Relaxed structures: Ru2Si

Films of Ru2Si with (100) faces were cut to different thicknesses. Each has the bulk's composition, and bare surfaces. The in-plane lattice was held at the bulk's, and all atoms relaxed.

The (100) surface of Ru2Si (Pnma), 5.2 Å film, relaxed in r2SCAN:
12
Lattice="4.0067 0 0 0 7.3883 0 0 0 18.0758" pbc="T T F"
Ru 1.002 5.226 6.902
Ru 1.002 0.333 7.463
Si 1.002 2.757 7.574
Ru 3.005 4.231 8.025
Si 3.005 6.672 8.131
Ru 3.005 1.72 8.718
Ru 1.002 5.668 9.358
Si 1.002 0.716 9.945
Ru 1.002 3.157 10.051
Si 3.005 4.632 10.502
Ru 3.005 7.055 10.613
Ru 3.005 2.162 11.173

The (100) surface of Ru2Si (Pnma), 5.2 Å film, relaxed in PBEsol:
12
Lattice="3.9934 0 0 0 7.3808 0 0 0 18.0758" pbc="T T F"
Ru 0.998 5.224 6.932
Ru 0.998 0.33 7.478
Si 0.998 2.761 7.533
Ru 2.995 4.219 8.057
Si 2.995 6.643 8.12
Ru 2.995 1.713 8.688
Ru 0.998 5.668 9.388
Si 0.998 0.738 9.955
Ru 0.998 3.162 10.019
Si 2.995 4.62 10.543
Ru 2.995 7.05 10.598
Ru 2.995 2.156 11.144

The (100) surface of Ru2Si (Pnma), 7.9 Å film, relaxed in r2SCAN:
18
Lattice="4.0067 0 0 0 7.3883 0 0 0 20.6939" pbc="T T F"
Ru 1.002 5.222 6.876
Ru 1.002 0.343 7.354
Si 1.002 2.745 7.617
Ru 3.005 4.226 8.016
Si 3.005 6.714 8.054
Ru 3.005 1.698 8.808
Ru 1.002 5.853 9.288
Ru 1.002 3.252 10.012
Si 1.002 0.828 10.109
Si 3.005 4.522 10.585
Ru 3.005 6.946 10.682
Ru 3.005 2.159 11.406
Ru 1.002 5.393 11.886
Si 1.002 3.02 12.64
Ru 1.002 0.532 12.677
Si 3.005 6.439 13.077
Ru 3.005 4.037 13.339
Ru 3.005 1.528 13.818

The (100) surface of Ru2Si (Pnma), 7.9 Å film, relaxed in PBEsol:
18
Lattice="3.9934 0 0 0 7.3808 0 0 0 20.6939" pbc="T T F"
Ru 0.998 5.223 6.897
Ru 0.998 0.342 7.388
Si 0.998 2.752 7.606
Ru 2.995 4.222 8.041
Si 2.995 6.694 8.066
Ru 2.995 1.704 8.803
Ru 0.998 5.836 9.305
Ru 0.998 3.25 10.014
Si 0.998 0.827 10.087
Si 2.995 4.517 10.607
Ru 2.995 6.941 10.68
Ru 2.995 2.145 11.389
Ru 0.998 5.395 11.891
Si 0.998 3.004 12.628
Ru 0.998 0.531 12.653
Si 2.995 6.442 13.088
Ru 2.995 4.032 13.306
Ru 2.995 1.532 13.797

The (100) surface of Ru2Si (Pnma), 10.5 Å film, relaxed in r2SCAN:
24
Lattice="4.0067 0 0 0 7.3883 0 0 0 23.3119" pbc="T T F"
Ru 1.002 5.161 6.842
Ru 1.002 0.318 7.345
Si 1.002 2.708 7.618
Ru 3.005 4.175 8.022
Si 3.005 6.677 8.061
Ru 3.005 1.631 8.856
Ru 1.002 5.78 9.235
Ru 1.002 3.181 9.989
Si 1.002 0.727 10.051
Si 3.005 4.469 10.558
Ru 3.005 6.921 10.747
Ru 3.005 2.137 11.487
Ru 1.002 5.252 11.825
Ru 1.002 0.467 12.565
Si 1.002 2.919 12.754
Ru 3.005 4.208 13.323
Si 3.005 6.661 13.261
Ru 3.005 1.609 14.077
Ru 1.002 5.758 14.456
Si 1.002 0.712 15.251
Ru 1.002 3.214 15.289
Si 3.005 4.68 15.694
Ru 3.005 7.07 15.967
Ru 3.005 2.227 16.47

The (100) surface of Ru2Si (Pnma), 10.5 Å film, relaxed in PBEsol:
24
Lattice="3.9934 0 0 0 7.3808 0 0 0 23.3119" pbc="T T F"
Ru 0.998 5.178 6.867
Ru 0.998 0.329 7.382
Si 0.998 2.727 7.612
Ru 2.995 4.181 8.051
Si 2.995 6.665 8.073
Ru 2.995 1.646 8.856
Ru 0.998 5.781 9.258
Ru 0.998 3.193 9.994
Si 0.998 0.748 10.058
Si 2.995 4.468 10.58
Ru 2.995 6.919 10.747
Ru 2.995 2.126 11.477
Ru 0.998 5.255 11.835
Ru 0.998 0.462 12.565
Si 0.998 2.913 12.731
Ru 2.995 4.188 13.318
Si 2.995 6.632 13.254
Ru 2.995 1.599 14.054
Ru 0.998 5.735 14.456
Si 0.998 0.716 15.239
Ru 0.998 3.2 15.261
Si 2.995 4.654 15.7
Ru 2.995 7.052 15.93
Ru 2.995 2.202 16.445
